Relaxed structures: MgCd3Zn4O8

A uniaxial stress strained MgCd3Zn4O8 along [0001]. Positive strain is tensile. Indices refer to the conventional cell of the ordered crystal (P3m1). The atoms and the rest of the lattice relaxed, so that the only stress is the imposed one.

MgCd3Zn4O8 (P3m1), relaxed in PBE (VASP):
{"group": "P3m1", "cell": {"a": 3.397, "c": 22.435}, "sites": [["Cd", "1c", "2/3", "1/3", 0.3709], ["Cd", "1c", "2/3", "1/3", 0.6277], ["Cd", "1c", "2/3", "1/3", 0.8846], ["Mg", "1b", "1/3", "2/3", 0.0095], ["O", "1b", "1/3", "2/3", 0.0978], ["O", "1b", "1/3", "2/3", 0.3285], ["O", "1b", "1/3", "2/3", 0.5853], ["O", "1b", "1/3", "2/3", 0.8422], ["O", "1c", "2/3", "1/3", 0.214], ["O", "1c", "2/3", "1/3", 0.4707], ["O", "1c", "2/3", "1/3", 0.7276], ["O", "1c", "2/3", "1/3", 0.9844], ["Zn", "1b", "1/3", "2/3", 0.2405], ["Zn", "1b", "1/3", "2/3", 0.4973], ["Zn", "1b", "1/3", "2/3", 0.7541], ["Zn", "1c", "2/3", "1/3", 0.1253]]}

MgCd3Zn4O8 (P3m1), -0.5% uniaxial strain along [0001], relaxed in PBE (VASP):
{"group": "P3m1", "cell": {"a": 3.404, "c": 22.323}, "sites": [["Cd", "1c", "2/3", "1/3", 0.3707], ["Cd", "1c", "2/3", "1/3", 0.6275], ["Cd", "1c", "2/3", "1/3", 0.8844], ["Mg", "1b", "1/3", "2/3", 0.0094], ["O", "1b", "1/3", "2/3", 0.098], ["O", "1b", "1/3", "2/3", 0.3287], ["O", "1b", "1/3", "2/3", 0.5855], ["O", "1b", "1/3", "2/3", 0.8423], ["O", "1c", "2/3", "1/3", 0.2142], ["O", "1c", "2/3", "1/3", 0.4709], ["O", "1c", "2/3", "1/3", 0.7278], ["O", "1c", "2/3", "1/3", 0.9846], ["Zn", "1b", "1/3", "2/3", 0.2403], ["Zn", "1b", "1/3", "2/3", 0.4971], ["Zn", "1b", "1/3", "2/3", 0.7539], ["Zn", "1c", "2/3", "1/3", 0.1251]]}

MgCd3Zn4O8 (P3m1), +0.5% uniaxial strain along [0001], relaxed in PBE (VASP):
{"group": "P3m1", "cell": {"a": 3.391, "c": 22.547}, "sites": [["Cd", "1c", "2/3", "1/3", 0.3712], ["Cd", "1c", "2/3", "1/3", 0.6279], ["Cd", "1c", "2/3", "1/3", 0.8848], ["Mg", "1b", "1/3", "2/3", 0.0096], ["O", "1b", "1/3", "2/3", 0.0976], ["O", "1b", "1/3", "2/3", 0.3284], ["O", "1b", "1/3", "2/3", 0.5852], ["O", "1b", "1/3", "2/3", 0.842], ["O", "1c", "2/3", "1/3", 0.2139], ["O", "1c", "2/3", "1/3", 0.4705], ["O", "1c", "2/3", "1/3", 0.7274], ["O", "1c", "2/3", "1/3", 0.9842], ["Zn", "1b", "1/3", "2/3", 0.2407], ["Zn", "1b", "1/3", "2/3", 0.4975], ["Zn", "1b", "1/3", "2/3", 0.7543], ["Zn", "1c", "2/3", "1/3", 0.1255]]}

MgCd3Zn4O8 (P3m1), +1% uniaxial strain along [0001], relaxed in PBE (VASP):
{"group": "P3m1", "cell": {"a": 3.385, "c": 22.66}, "sites": [["Cd", "1c", "2/3", "1/3", 0.3714], ["Cd", "1c", "2/3", "1/3", 0.6281], ["Cd", "1c", "2/3", "1/3", 0.8849], ["Mg", "1b", "1/3", "2/3", 0.0097], ["O", "1b", "1/3", "2/3", 0.0974], ["O", "1b", "1/3", "2/3", 0.3283], ["O", "1b", "1/3", "2/3", 0.585], ["O", "1b", "1/3", "2/3", 0.8418], ["O", "1c", "2/3", "1/3", 0.2137], ["O", "1c", "2/3", "1/3", 0.4703], ["O", "1c", "2/3", "1/3", 0.7272], ["O", "1c", "2/3", "1/3", 0.984], ["Zn", "1b", "1/3", "2/3", 0.2409], ["Zn", "1b", "1/3", "2/3", 0.4977], ["Zn", "1b", "1/3", "2/3", 0.7545], ["Zn", "1c", "2/3", "1/3", 0.1256]]}

MgCd3Zn4O8 (P3m1), +1% uniaxial strain along [0001], other dimensions held, relaxed in PBE (VASP):
{"group": "P3m1", "cell": {"a": 3.397, "c": 22.66}, "sites": [["Cd", "1c", "2/3", "1/3", 0.3712], ["Cd", "1c", "2/3", "1/3", 0.6279], ["Cd", "1c", "2/3", "1/3", 0.8847], ["Mg", "1b", "1/3", "2/3", 0.0097], ["O", "1b", "1/3", "2/3", 0.0975], ["O", "1b", "1/3", "2/3", 0.3284], ["O", "1b", "1/3", "2/3", 0.5852], ["O", "1b", "1/3", "2/3", 0.8419], ["O", "1c", "2/3", "1/3", 0.2138], ["O", "1c", "2/3", "1/3", 0.4704], ["O", "1c", "2/3", "1/3", 0.7272], ["O", "1c", "2/3", "1/3", 0.984], ["Zn", "1b", "1/3", "2/3", 0.2409], ["Zn", "1b", "1/3", "2/3", 0.4977], ["Zn", "1b", "1/3", "2/3", 0.7544], ["Zn", "1c", "2/3", "1/3", 0.1256]]}
